Relaxed structures: WMoSe2Te2

The amount of Sb in WMoSe2Te2 was varied, by putting it in place of one W atom (next to 6 Se) in cells of 36 and 24 atoms. In each cell the atoms and the lattice relaxed.

Sb substituting for W (next to 6 Se) in WMoSe2Te2 (P3m1), 16.7% Sb, spin-polarized, relaxed in r2SCAN+rVV10:
{"group": "P31m", "cell": {"a": 6.036, "c": 27.072}, "sites": [["Mo", "3c", 0, 0.6668, 0.8681], ["Mo", "3c", 0, 0.6669, 0.3822], ["Sb", "1a", 0, 0, 0.6323], ["Se", "1a", 0, 0, 0.8087], ["Se", "1a", 0, 0, 0.9273], ["Se", "2b", "1/3", "2/3", 0.8091], ["Se", "2b", "1/3", "2/3", 0.9273], ["Se", "3c", 0, 0.6315, 0.6929], ["Se", "3c", 0, 0.6326, 0.5706], ["Te", "1a", 0, 0, 0.3151], ["Te", "1a", 0, 0, 0.4496], ["Te", "2b", "1/3", "2/3", 0.3151], ["Te", "2b", "1/3", "2/3", 0.4491], ["Te", "3c", 0, 0.6667, 0.1852], ["Te", "3c", 0, 0.6667, 0.0506], ["W", "1a", 0, 0, 0.1179], ["W", "2b", "1/3", "2/3", 0.1179], ["W", "2b", "1/3", "2/3", 0.6316]]}

Sb substituting for W (next to 6 Se) in WMoSe2Te2 (P3m1), 16.7% Sb, spin-polarized, relaxed in rVV10:
{"group": "P31m", "cell": {"a": 6.139, "c": 27.122}, "sites": [["Mo", "3c", 0, 0.6669, 0.8681], ["Mo", "3c", 0, 0.6674, 0.3823], ["Sb", "1a", 0, 0, 0.6329], ["Se", "1a", 0, 0, 0.8077], ["Se", "1a", 0, 0, 0.9281], ["Se", "2b", "1/3", "2/3", 0.8082], ["Se", "2b", "1/3", "2/3", 0.9281], ["Se", "3c", 0, 0.6283, 0.6943], ["Se", "3c", 0, 0.63, 0.5696], ["Te", "1a", 0, 0, 0.3142], ["Te", "1a", 0, 0, 0.4508], ["Te", "2b", "1/3", "2/3", 0.3144], ["Te", "2b", "1/3", "2/3", 0.4501], ["Te", "3c", 0, 0.6666, 0.1859], ["Te", "3c", 0, 0.6667, 0.0493], ["W", "1a", 0, 0, 0.1176], ["W", "2b", "1/3", "2/3", 0.1176], ["W", "2b", "1/3", "2/3", 0.6317]]}
